BiAs7Te12 (Pm)

This crystal was modelled from Bi2Se3 (Pnma) by replacing 87.5% of the Bi by As in an ordered pattern, then replacing Se by Te.

Structure relaxed by r2SCAN+D3(BJ) in our DFT code. Also run on that structure: the hybrid HSE06+D3(BJ) (our DFT code). Relaxed separately: rVV10 (our DFT code).

Computing times, on virtual CPUs of a shared AMD EPYC server
Method | k-points | One run
r2SCAN+D3(BJ) (our DFT code) | 2×6×2 | 96 s on 2 CPUs
r2SCAN+D3(BJ) (VASP) | 2×6×2 | not given
rVV10 (our DFT code) | 2×6×2 | 74 s on 2 CPUs
r2SCAN+D3(BJ)+SOC (our DFT code) | 2×6×2 | 1.7 min on 8 CPUs
LC-ωPBE (our DFT code) | 1×3×1 | 1.8 min on 2 CPUs
HSE06+D3(BJ) (our DFT code) | 2×5×2 | 2.2 min on 6 CPUs
One run is the wall time to compute the 20-atom cell from scratch, at fixed geometry with those k-points, plus any analysis of its bands, orbitals and charges, which differs between methods. Semilocal runs correct the energies, forces and stresses of HSE06+D3(BJ) (our DFT code) for a coarse k-mesh, and a single run's time leaves them out.

Spin-orbit coupling is left out of the properties listed below, though the crystal holds Bi and Te. The HSE06+D3(BJ) k-mesh is coarse, which can put its gap about 0.05 eV off.

Property | r2SCAN+D3(BJ) | HSE06+D3(BJ) | rVV10
Band gap (eV) | 0.25 | 0.45 | n/a
Formation energy (eV/atom) | 0.021 | n/a | 0.024
Volume per atom (Å³) | 31.45 | n/a | 32.29
Harmonic-mean electron mass (m_e) | n/a | 0.145 | n/a

LC-ωPBE typically makes a semiconductor's gap 4.5 eV too wide. The hybrid LC-ωPBE in our DFT code disagrees on the band gap, giving 2.72 eV. The machine-learned potential PET-OMat-S+D3(BJ) has no result, as it relaxes the crystal to another structure.

In r2SCAN+D3(BJ) it is unstable against its elements.

The crystal is monoclinic (Pm). Its primitive cell in POSCAR format:
BiAs7Te12
1.0
14.4203 0 -0.0296
0 4.0242 0
-0.0181 0 10.8389
Te As Bi
12 7 1
Direct
0.0489 0.25 0.6602
0.9559 0.75 0.326
0.4513 0.75 0.1787
0.5442 0.25 0.8307
0.1953 0.25 0.299
0.8108 0.75 0.7018
0.2916 0.75 0.7753
0.6958 0.25 0.1966
0.3809 0.25 0.5129
0.6262 0.75 0.4871
0.1282 0.75 0.0201
0.8809 0.25 0.9743
0.0386 0.25 0.1525
0.9711 0.75 0.8459
0.4614 0.75 0.6583
0.5373 0.25 0.3607
0.6133 0.75 0.0664
0.116 0.75 0.4385
0.8855 0.25 0.56
0.3668 0.25 0.955